Relaxed structures: Sc2Se3

In Sc2Se3, every Sc atom was replaced by Y, La or Tl. Each began in the structure of Sc2Se3, and the atoms and the lattice relaxed within its symmetry.

Sc2Se3 (C2/c), relaxed in r2SCAN:
{"group": "C2/c", "cell": {"a": 6.745, "b": 11.49, "c": 6.635, "beta": 109.79}, "sites": [["Sc", "4e", 0, 0.2464, 0.75], ["Sc", "4e", 0, 0.4125, 0.25], ["Se", "4d", 0.25, 0.25, 0.5], ["Se", "8f", 0.2371, 0.4135, 0.0006]]}

Sc2Se3 (C2/c), relaxed in PBEsol:
{"group": "C2/c", "cell": {"a": 6.636, "b": 11.353, "c": 6.54, "beta": 109.65}, "sites": [["Sc", "4e", 0, 0.2477, 0.75], ["Sc", "4e", 0, 0.4136, 0.25], ["Se", "4d", 0.25, 0.25, 0.5], ["Se", "8f", 0.2427, 0.4152, 0.0005]]}

Y2Se3 (C2/c), relaxed in PBEsol:
{"group": "C2/c", "cell": {"a": 7.084, "b": 11.985, "c": 6.951, "beta": 109.56}, "sites": [["Se", "4d", 0.25, 0.25, 0.5], ["Se", "8f", 0.2358, 0.4135, 0.9977], ["Y", "4e", 0, 0.2432, 0.75], ["Y", "4e", 0, 0.4136, 0.25]]}

La2Se3 (C2/c), relaxed in r2SCAN:
{"group": "C2/c", "cell": {"a": 7.781, "b": 12.684, "c": 7.498, "beta": 109.47}, "sites": [["La", "4e", 0, 0.2335, 0.75], ["La", "4e", 0, 0.4117, 0.25], ["Se", "4d", 0.25, 0.25, 0.5], ["Se", "8f", 0.2165, 0.4077, 0.9921]]}

La2Se3 (C2/c), relaxed in PBEsol:
{"group": "C2/c", "cell": {"a": 7.694, "b": 12.484, "c": 7.386, "beta": 109.12}, "sites": [["La", "4e", 0, 0.2325, 0.75], ["La", "4e", 0, 0.4119, 0.25], ["Se", "4d", 0.25, 0.25, 0.5], ["Se", "8f", 0.2165, 0.4078, 0.9899]]}

Tl2Se3 (C2/c), unstable to distortion according to a learned potential, relaxed in r2SCAN:
{"group": "C2/c", "cell": {"a": 6.905, "b": 12.628, "c": 6.959, "beta": 106.83}, "sites": [["Se", "4d", 0.25, 0.25, 0.5], ["Se", "8f", 0.2434, 0.4126, 0.0158], ["Tl", "4e", 0, 0.2613, 0.75], ["Tl", "4e", 0, 0.4063, 0.25]]}

Tl2Se3 (C2/c), unstable to distortion according to a learned potential, relaxed in PBEsol:
{"group": "C2/c", "cell": {"a": 6.54, "b": 12.474, "c": 7.018, "beta": 109.73}, "sites": [["Se", "4d", 0.25, 0.25, 0.5], ["Se", "8f", 0.23, 0.0818, 0.9733], ["Tl", "4e", 0, 0.2737, 0.75], ["Tl", "4e", 0, 0.4185, 0.25]]}

Y2Se3 (C2/c), held on the lattice of Sc2Se3, relaxed in r2SCAN:
{"group": "C2/c", "cell": {"a": 6.745, "b": 11.49, "c": 6.635, "beta": 109.78}, "sites": [["Se", "4d", 0.25, 0.25, 0.5], ["Se", "8f", 0.2401, 0.0792, 0.9974], ["Y", "4e", 0, 0.2504, 0.75], ["Y", "4e", 0, 0.4162, 0.25]]}

Y2Se3 (C2/c), held on the lattice of Sc2Se3, relaxed in PBEsol:
{"group": "C2/c", "cell": {"a": 6.636, "b": 11.354, "c": 6.54, "beta": 109.66}, "sites": [["Se", "4d", 0.25, 0.25, 0.5], ["Se", "8f", 0.2329, 0.0775, 0.9953], ["Y", "4e", 0, 0.2534, 0.75], ["Y", "4e", 0, 0.4169, 0.25]]}
